Relaxed structures: TaIr3

One point defect at a time was put into TaIr3: Ta vacancy; Ir vacancy; C interstitial. The perfect cell has 32 atoms. Its lattice was held, and the atoms relaxed.

A neutral Ta vacancy in TaIr3 (Pm-3m), 32-atom cell, relaxed in r2SCAN (VASP):
{"group": "Pm-3m", "cell": {"a": 7.81}, "sites": [["Ir", "12i", 0, 0.2487, 0.2487], ["Ir", "12j", 0.2506, 0.2506, 0.5], ["Ta", "1b", 0.5, 0.5, 0.5], ["Ta", "3c", 0, 0.5, 0.5], ["Ta", "3d", 0, 0, 0.5]]}

A neutral Ta vacancy in TaIr3 (Pm-3m), 32-atom cell, relaxed in PBEsol (VASP):
{"group": "Pm-3m", "cell": {"a": 7.771}, "sites": [["Ir", "12i", 0, 0.2483, 0.2483], ["Ir", "12j", 0.2505, 0.2505, 0.5], ["Ta", "1b", 0.5, 0.5, 0.5], ["Ta", "3c", 0, 0.5, 0.5], ["Ta", "3d", 0, 0, 0.5]]}

A neutral Ir vacancy in TaIr3 (Pm-3m), 32-atom cell, relaxed in r2SCAN (VASP):
{"group": "P4/mmm", "cell": {"a": 7.81, "c": 7.81}, "sites": [["Ir", "1b", 0, 0, 0.5], ["Ir", "1c", 0.5, 0.5, 0], ["Ir", "1d", 0.5, 0.5, 0.5], ["Ir", "2e", 0, 0.5, 0.5], ["Ir", "2f", 0, 0.5, 0], ["Ir", "8s", 0, 0.2488, 0.2505], ["Ir", "8t", 0.2509, 0.5, 0.2495], ["Ta", "4j", 0.2438, 0.2438, 0], ["Ta", "4k", 0.2513, 0.2513, 0.5]]}

A neutral Ir vacancy in TaIr3 (Pm-3m), 32-atom cell, relaxed in PBEsol (VASP):
{"group": "P4/mmm", "cell": {"a": 7.771, "c": 7.771}, "sites": [["Ir", "1b", 0, 0, 0.5], ["Ir", "1c", 0.5, 0.5, 0], ["Ir", "1d", 0.5, 0.5, 0.5], ["Ir", "2e", 0, 0.5, 0.5], ["Ir", "2f", 0, 0.5, 0], ["Ir", "8s", 0, 0.2488, 0.2507], ["Ir", "8t", 0.2509, 0.5, 0.2493], ["Ta", "4j", 0.2437, 0.2437, 0], ["Ta", "4k", 0.2513, 0.2513, 0.5]]}

A neutral C interstitial in TaIr3 (Pm-3m), 32-atom cell, relaxed in r2SCAN (VASP):
{"group": "Pm-3m", "cell": {"a": 7.81}, "sites": [["C", "1a", 0, 0, 0], ["Ir", "6e", 0, 0, 0.2587], ["Ir", "6f", 0.2505, 0.5, 0.5], ["Ir", "12h", 0, 0.2509, 0.5], ["Ta", "8g", 0.2541, 0.2541, 0.2541]]}

A neutral C interstitial in TaIr3 (Pm-3m), 32-atom cell, relaxed in PBEsol (VASP):
{"group": "Pm-3m", "cell": {"a": 7.771}, "sites": [["C", "1a", 0, 0, 0], ["Ir", "6e", 0, 0, 0.2593], ["Ir", "6f", 0.2505, 0.5, 0.5], ["Ir", "12h", 0, 0.251, 0.5], ["Ta", "8g", 0.2539, 0.2539, 0.2539]]}
